Relaxed structures: W3MoCr2

Films of W3MoCr2 with (110) faces were cut to different thicknesses. Each has the bulk's composition, and bare surfaces. The in-plane lattice was held at the bulk's, and all atoms relaxed.

W3MoCr2 (P4/mmm), relaxed in PBEsol:
{"group": "P4/mmm", "cell": {"a": 3.047, "c": 9.147}, "sites": [["Cr", "2h", 0.5, 0.5, 0.1623], ["Mo", "1d", 0.5, 0.5, 0.5], ["W", "1a", 0, 0, 0], ["W", "2g", 0, 0, 0.3244]]}

W3MoCr2 (P4/mmm), relaxed in r2SCAN+rVV10:
{"group": "P4/mmm", "cell": {"a": 3.057, "c": 9.171}, "sites": [["Cr", "2h", 0.5, 0.5, 0.1625], ["Mo", "1d", 0.5, 0.5, 0.5], ["W", "1a", 0, 0, 0], ["W", "2g", 0, 0, 0.3245]]}

The (110) surface of W3MoCr2 (P4/mmm), 4.3 Å film, relaxed in r2SCAN:
12
Lattice="9.1925 0 0 0 4.3341 0 0 0 15.1548" pbc="T T F"
Mo 4.596 0 6.505
Cr 1.506 0 6.648
Cr 7.686 0 6.648
W 0 2.167 6.607
W 2.993 2.167 6.6
W 6.2 2.167 6.6
W 0 0 8.547
Cr 1.506 2.167 8.507
Cr 7.686 2.167 8.507
W 2.993 0 8.555
W 6.2 0 8.555
Mo 4.596 2.167 8.649

The (110) surface of W3MoCr2 (P4/mmm), 4.3 Å film, relaxed in PBEsol:
12
Lattice="9.1471 0 0 0 4.3097 0 0 0 15.1548" pbc="T T F"
Mo 4.574 0 6.533
W 0 2.155 6.601
W 2.979 2.155 6.588
W 6.168 2.155 6.588
Cr 1.499 0 6.664
Cr 7.648 0 6.664
Cr 1.499 2.155 8.491
Cr 7.648 2.155 8.491
W 0 0 8.554
W 2.979 0 8.567
W 6.168 0 8.567
Mo 4.574 2.155 8.622

The (110) surface of W3MoCr2 (P4/mmm), 4.3 Å film, relaxed in r2SCAN+rVV10:
12
Lattice="9.1712 0 0 0 4.3235 0 0 0 15.1548" pbc="T T F"
Mo 4.586 0 6.496
Cr 1.502 0 6.64
Cr 7.669 0 6.64
W 0 2.162 6.609
W 2.986 2.162 6.603
W 6.185 2.162 6.603
W 0 0 8.546
Cr 1.502 2.162 8.515
Cr 7.669 2.162 8.515
W 2.986 0 8.552
W 6.185 0 8.552
Mo 4.586 2.162 8.659

The (110) surface of W3MoCr2 (P4/mmm), 6.5 Å film, relaxed in r2SCAN:
18
Lattice="9.1925 0 0 0 4.3341 0 0 0 17.3097" pbc="T T F"
Mo 4.596 0 6.447
W 2.965 2.167 6.546
W 6.227 2.167 6.546
Cr 1.508 0 6.642
Cr 7.685 0 6.642
W 0 2.167 6.578
W 0 0 8.655
W 3.007 0 8.655
W 6.185 0 8.655
Cr 1.501 2.167 8.655
Mo 4.596 2.167 8.655
Cr 7.692 2.167 8.655
Cr 1.508 0 10.667
Cr 7.685 0 10.667
W 0 2.167 10.732
W 2.965 2.167 10.763
W 6.227 2.167 10.763
Mo 4.596 0 10.862

The (110) surface of W3MoCr2 (P4/mmm), 6.5 Å film, relaxed in PBEsol:
18
Lattice="9.1471 0 0 0 4.3097 0 0 0 17.3097" pbc="T T F"
Mo 4.574 0 6.471
W 0 2.155 6.583
W 2.949 2.155 6.553
W 6.198 2.155 6.553
Cr 1.498 0 6.656
Cr 7.649 0 6.656
W 0 0 8.655
W 2.993 0 8.655
W 6.154 0 8.655
Cr 1.493 2.155 8.655
Mo 4.574 2.155 8.655
Cr 7.654 2.155 8.655
Cr 1.498 0 10.654
Cr 7.649 0 10.654
W 0 2.155 10.727
Mo 4.574 0 10.838
W 2.949 2.155 10.757
W 6.198 2.155 10.757

The (110) surface of W3MoCr2 (P4/mmm), 6.5 Å film, relaxed in r2SCAN+rVV10:
18
Lattice="9.1712 0 0 0 4.3235 0 0 0 17.3097" pbc="T T F"
Mo 4.586 0 6.447
W 2.958 2.162 6.548
W 6.213 2.162 6.548
Cr 1.504 0 6.643
Cr 7.668 0 6.643
W 0 2.162 6.578
W 0 0 8.655
W 3 0 8.655
W 6.171 0 8.655
Cr 1.497 2.162 8.655
Mo 4.586 2.162 8.655
Cr 7.674 2.162 8.655
Cr 1.504 0 10.667
Cr 7.668 0 10.667
W 0 2.162 10.731
W 2.958 2.162 10.762
W 6.213 2.162 10.762
Mo 4.586 0 10.862

The (110) surface of W3MoCr2 (P4/mmm), 8.6 Å film, relaxed in r2SCAN:
24
Lattice="9.1925 0 0 0 4.3341 0 0 0 19.4645" pbc="T T F"
Mo 4.596 0 6.418
W 2.969 2.167 6.528
W 6.223 2.167 6.528
Cr 1.505 0 6.648
Cr 7.688 0 6.648
W 0 2.167 6.603
W 3 0 8.623
W 6.193 0 8.623
Mo 4.596 2.167 8.617
W 0 0 8.663
Cr 1.504 2.167 8.66
Cr 7.689 2.167 8.66
Cr 1.504 0 10.805
Mo 4.596 0 10.847
Cr 7.689 0 10.805
W 0 2.167 10.801
W 3 2.167 10.841
W 6.193 2.167 10.841
Cr 1.505 2.167 12.816
Cr 7.688 2.167 12.816
W 0 0 12.861
W 2.969 0 12.937
W 6.223 0 12.937
Mo 4.596 2.167 13.046

The (110) surface of W3MoCr2 (P4/mmm), 8.6 Å film, relaxed in PBEsol:
24
Lattice="9.1471 0 0 0 4.3097 0 0 0 19.4645" pbc="T T F"
Mo 4.574 0 6.445
W 2.953 2.155 6.545
W 6.194 2.155 6.545
W 0 2.155 6.609
Cr 1.492 0 6.664
Cr 7.655 0 6.664
W 2.986 0 8.633
W 6.161 0 8.633
Mo 4.574 2.155 8.628
W 0 0 8.671
Cr 1.495 2.155 8.668
Cr 7.652 2.155 8.668
Cr 1.495 0 10.796
Mo 4.574 0 10.836
Cr 7.652 0 10.796
W 0 2.155 10.793
W 2.986 2.155 10.831
W 6.161 2.155 10.831
Cr 1.492 2.155 12.8
Cr 7.655 2.155 12.8
W 0 0 12.856
W 2.953 0 12.919
W 6.194 0 12.919
Mo 4.574 2.155 13.019

The (110) surface of W3MoCr2 (P4/mmm), 8.6 Å film, relaxed in r2SCAN+rVV10:
24
Lattice="9.1712 0 0 0 4.3235 0 0 0 19.4645" pbc="T T F"
Mo 4.586 0 6.422
W 2.962 2.162 6.531
W 6.209 2.162 6.531
W 0 2.162 6.604
Cr 1.5 0 6.651
Cr 7.671 0 6.651
W 2.993 0 8.627
W 6.178 0 8.627
Mo 4.586 2.162 8.62
W 0 0 8.666
Cr 1.501 2.162 8.662
Cr 7.671 2.162 8.662
Cr 1.501 0 10.802
Mo 4.586 0 10.844
Cr 7.671 0 10.802
W 0 2.162 10.798
W 2.993 2.162 10.838
W 6.178 2.162 10.838
Cr 1.5 2.162 12.813
Cr 7.671 2.162 12.813
W 0 0 12.86
W 2.962 0 12.934
W 6.209 0 12.934
Mo 4.586 2.162 13.043
